Relaxed structures: SrAl2ZrO6

Hydrostatic pressure was applied to SrAl2ZrO6. The atoms and the lattice relaxed at each pressure.

SrAl2ZrO6 (R32), unstable to distortion according to a learned potential, relaxed in PBE (Quantum ESPRESSO):
{"group": "R32", "cell": {"a": 5.3, "c": 12.902}, "sites": [["Al", "6c", 0, 0, 0.2535], ["O", "9d", 0, 0.4479, 0], ["O", "9e", 0, 0.609, 0.5], ["Sr", "3a", 0, 0, 0], ["Zr", "3b", 0, 0, 0.5]]}

SrAl2ZrO6 (R32), at 3 GPa, relaxed in PBE (Quantum ESPRESSO):
{"group": "R32", "cell": {"a": 5.274, "c": 12.807}, "sites": [["Al", "6c", 0, 0, 0.2531], ["O", "9d", 0, 0.4483, 0], ["O", "9e", 0, 0.6074, 0.5], ["Sr", "3a", 0, 0, 0], ["Zr", "3b", 0, 0, 0.5]]}

SrAl2ZrO6 (R32), at 6 GPa, relaxed in PBE (Quantum ESPRESSO):
{"group": "R32", "cell": {"a": 5.25, "c": 12.721}, "sites": [["Al", "6c", 0, 0, 0.2527], ["O", "9d", 0, 0.4486, 0], ["O", "9e", 0, 0.606, 0.5], ["Sr", "3a", 0, 0, 0], ["Zr", "3b", 0, 0, 0.5]]}

SrAl2ZrO6 (R32), at 12 GPa, relaxed in PBE (Quantum ESPRESSO):
{"group": "R32", "cell": {"a": 5.207, "c": 12.569}, "sites": [["Al", "6c", 0, 0, 0.2522], ["O", "9d", 0, 0.4491, 0], ["O", "9e", 0, 0.6035, 0.5], ["Sr", "3a", 0, 0, 0], ["Zr", "3b", 0, 0, 0.5]]}
